Relaxed structures: In2SeS

The amount of P in In2SeS was varied, by putting it in place of one Se atom in cells of 32 and 16 atoms. In each cell the atoms and the lattice relaxed.

In2SeS (P-6m2), relaxed in rev-vdW-DF2 (VASP):
{"group": "P-6m2", "cell": {"a": 3.973, "c": 16.612}, "sites": [["In", "2g", 0, 0, 0.4157], ["In", "2i", "2/3", "1/3", 0.0846], ["S", "2g", 0, 0, 0.1536], ["Se", "2i", "2/3", "1/3", 0.3356]]}

P substituting for Se in In2SeS (P-6m2), 12.5% P, spin-polarized, relaxed in rev-vdW-DF2 (VASP):
{"group": "P3m1", "cell": {"a": 7.989, "c": 16.38}, "sites": [["In", "1a", 0, 0, 0.0874], ["In", "1a", 0, 0, 0.9158], ["In", "1c", "2/3", "1/3", 0.4139], ["In", "1c", "2/3", "1/3", 0.5847], ["In", "3d", 0.0004, 0.5002, 0.9155], ["In", "3d", 0.0004, 0.5002, 0.0873], ["In", "3d", 0.1585, 0.3169, 0.4105], ["In", "3d", 0.1672, 0.3345, 0.5821], ["P", "1a", 0, 0, 0.3358], ["S", "1c", "2/3", "1/3", 0.1553], ["S", "1c", "2/3", "1/3", 0.847], ["S", "3d", 0.1664, 0.3328, 0.1559], ["S", "3d", 0.1665, 0.3331, 0.8468], ["Se", "1a", 0, 0, 0.6626], ["Se", "3d", 0.0011, 0.5006, 0.6642], ["Se", "3d", 0.0015, 0.5007, 0.3368]]}

P substituting for Se in In2SeS (P-6m2), 25% P, spin-polarized, relaxed in rev-vdW-DF2 (VASP):
16
Lattice="3.9774 0 0 -1.9887 3.4445 0 0 0 32.7388" pbc="T T T"
In 0 0 1.55
S 0 2.296 2.686
P 0 0 5.535
In 0 2.296 6.594
In 0 2.296 9.43
Se 0 0 10.766
S 0 2.296 13.751
In 0 0 14.892
In 0 0 17.704
S 0 2.296 18.848
Se 0 0 21.859
In 0 2.296 23.188
In 0 2.296 25.989
Se 0 0 27.316
S 0 2.296 30.327
In 0 0 31.474
